Relaxed structures: TaNO

Films of TaNO were cut with (100) or (110) faces. Each has the bulk's composition, and bare surfaces. The in-plane lattice was held at the bulk's, and all atoms relaxed.

TaNO (I41md), relaxed in HSE06:
{"group": "I4_1md", "cell": {"a": 3.899, "c": 10.279}, "sites": [["N", "4a", 0, 0, 0.187], ["O", "4a", 0, 0, 0.7724], ["Ta", "4a", 0, 0, 0.9982]]}

The (100) surface of TaNO (I41md), 7.8 Å film, relaxed in HSE06:
24
Lattice="3.8991 0 0 0 10.2823 0 0 0 18.8591" pbc="T T F"
O 1.95 7.124 6.348
O 0 4.951 6.355
N 1.95 3.206 6.465
N 0 0.812 6.58
Ta 1.95 5.225 6.705
Ta 0 2.65 6.821
Ta 1.95 7.776 8.148
N 0 8.346 8.09
Ta 0 0.019 8.304
N 1.95 5.747 8.507
O 1.95 9.956 8.457
O 0 2.489 8.665
O 1.95 7.63 10.194
N 0 0.606 10.352
O 0 4.815 10.402
Ta 1.95 5.16 10.555
Ta 0 2.635 10.711
N 1.95 3.205 10.769
Ta 1.95 7.791 12.038
Ta 0 0.084 12.154
N 1.95 5.954 12.279
N 0 8.347 12.394
O 0 1.983 12.511
O 1.95 10.092 12.504

The (100) surface of TaNO (I41md), 7.8 Å film, relaxed in PBEsol:
24
Lattice="3.9061 0 0 0 10.2251 0 0 0 18.8591" pbc="T T F"
O 0 4.928 6.334
O 1.953 7.098 6.33
N 1.953 3.174 6.464
N 0 0.799 6.565
Ta 1.953 5.192 6.69
Ta 0 2.643 6.827
Ta 1.953 7.734 8.14
N 0 8.292 8.082
Ta 0 0.025 8.305
N 1.953 5.708 8.499
O 1.953 9.92 8.469
O 0 2.465 8.673
O 1.953 7.578 10.186
N 0 0.596 10.36
O 0 4.807 10.39
Ta 1.953 5.137 10.554
Ta 0 2.622 10.719
N 1.953 3.18 10.777
Ta 1.953 7.755 12.032
Ta 0 0.079 12.169
N 1.953 5.911 12.294
N 0 8.286 12.395
O 0 1.985 12.529
O 1.953 10.04 12.525

The (100) surface of TaNO (I41md), 7.8 Å film, relaxed in r2SCAN:
24
Lattice="3.9087 0 0 0 10.274 0 0 0 18.8591" pbc="T T F"
O 0 4.957 6.345
O 1.954 7.126 6.34
N 1.954 3.198 6.454
N 0 0.804 6.573
Ta 1.954 5.218 6.696
Ta 0 2.646 6.813
Ta 1.954 7.766 8.148
N 0 8.332 8.093
Ta 0 0.015 8.305
N 1.954 5.737 8.504
O 1.954 9.959 8.46
O 0 2.496 8.661
O 1.954 7.633 10.198
N 0 0.6 10.355
O 0 4.822 10.399
Ta 1.954 5.152 10.554
Ta 0 2.629 10.711
N 1.954 3.195 10.766
Ta 1.954 7.783 12.046
Ta 0 0.081 12.163
N 1.954 5.941 12.286
N 0 8.335 12.405
O 0 1.989 12.519
O 1.954 10.094 12.514

The (100) surface of TaNO (I41md), 7.8 Å film, relaxed in r2SCAN+rVV10:
24
Lattice="3.9051 0 0 0 10.2206 0 0 0 18.8591" pbc="T T F"
O 0 4.936 6.335
O 1.953 7.106 6.343
N 1.953 3.176 6.446
N 0 0.788 6.565
Ta 1.953 5.196 6.688
Ta 0 2.629 6.805
N 0 8.286 8.112
Ta 1.953 7.729 8.156
Ta 0 0.024 8.31
N 1.953 5.701 8.497
O 1.953 9.917 8.472
O 0 2.465 8.653
O 1.953 7.575 10.206
N 0 0.59 10.362
O 0 4.807 10.387
Ta 1.953 5.134 10.549
Ta 0 2.619 10.703
N 1.953 3.176 10.747
Ta 1.953 7.739 12.054
Ta 0 0.085 12.171
N 1.953 5.898 12.294
N 0 8.286 12.413
O 0 1.995 12.516
O 1.953 10.046 12.524

The (110) surface of TaNO (I41md), 9.7 Å film, relaxed in HSE06:
21
Lattice="5.8338 0.018 0 -2.621 4.8514 0 0 0 21.286" pbc="T T F"
N 2.934 1.796 6.31
O 0.443 3.323 6.491
Ta -1.138 2.338 6.876
N 0.045 1.131 7.727
Ta 1.765 2.376 7.686
O 3.8 3.249 8.221
O 2.102 1.111 9.211
N 1.522 3.951 9.217
Ta 3.217 4.819 9.336
Ta 2.957 0.031 10.643
O 5.03 1.151 10.643
N -1.352 3.97 10.643
Ta 4.483 2.475 11.949
N 2.829 1.533 12.069
O 0.771 3.575 12.075
O 3.49 3.823 13.065
N -0.34 1.843 13.559
Ta 1.644 2.599 13.6
Ta 0.021 0.192 14.41
O 1.711 0.975 14.795
N 1.8 3.895 14.976

The (110) surface of TaNO (I41md), 9.7 Å film, relaxed in PBEsol:
21
Lattice="5.811 0.0001 0 -2.6258 4.8602 0 0 0 21.286" pbc="T T F"
N 2.919 1.779 6.296
O 0.447 3.331 6.49
Ta -1.134 2.339 6.881
N 0.051 1.115 7.719
Ta 1.757 2.373 7.686
O 3.781 3.225 8.235
O 2.102 1.109 9.211
N 1.482 3.935 9.213
Ta 3.181 4.806 9.336
Ta 2.94 0.019 10.643
O 5.021 1.143 10.643
N -1.376 3.966 10.643
Ta 4.45 2.456 11.95
N 2.791 1.513 12.073
O 0.767 3.581 12.075
O 3.457 3.825 13.051
N -0.352 1.862 13.567
Ta 1.635 2.599 13.6
Ta 0.021 0.2 14.405
O 1.718 0.978 14.796
N 1.776 3.897 14.99

The (110) surface of TaNO (I41md), 9.7 Å film, relaxed in r2SCAN:
21
Lattice="5.8333 0.0101 0 -2.6275 4.8633 0 0 0 21.286" pbc="T T F"
N 2.929 1.794 6.299
O 0.441 3.336 6.489
Ta -1.14 2.341 6.875
N 0.045 1.121 7.717
Ta 1.761 2.375 7.681
O 3.805 3.242 8.227
O 2.114 1.114 9.207
N 1.509 3.949 9.217
Ta 3.204 4.819 9.334
Ta 2.951 0.024 10.643
O 5.043 1.154 10.643
N -1.364 3.975 10.643
Ta 4.473 2.47 11.952
N 2.816 1.529 12.069
O 0.776 3.589 12.079
O 3.483 3.837 13.059
N -0.351 1.855 13.569
Ta 1.638 2.603 13.605
Ta 0.019 0.195 14.411
O 1.718 0.972 14.796
N 1.792 3.898 14.987

The (110) surface of TaNO (I41md), 9.7 Å film, relaxed in r2SCAN+rVV10:
21
Lattice="5.8086 -0.0004 0 -2.6251 4.8589 0 0 0 21.286" pbc="T T F"
N 2.906 1.798 6.293
O 0.432 3.351 6.508
Ta -1.141 2.341 6.878
N 0.044 1.11 7.704
Ta 1.749 2.374 7.686
O 3.783 3.214 8.245
O 2.093 1.109 9.212
N 1.489 3.94 9.215
Ta 3.188 4.809 9.333
Ta 2.943 0.021 10.643
O 5.026 1.146 10.643
N -1.368 3.969 10.643
Ta 4.457 2.46 11.953
N 2.8 1.515 12.071
O 0.763 3.572 12.074
O 3.449 3.832 13.041
N -0.36 1.858 13.582
Ta 1.632 2.591 13.6
Ta 0.02 0.192 14.408
O 1.727 0.954 14.778
N 1.784 3.874 14.993
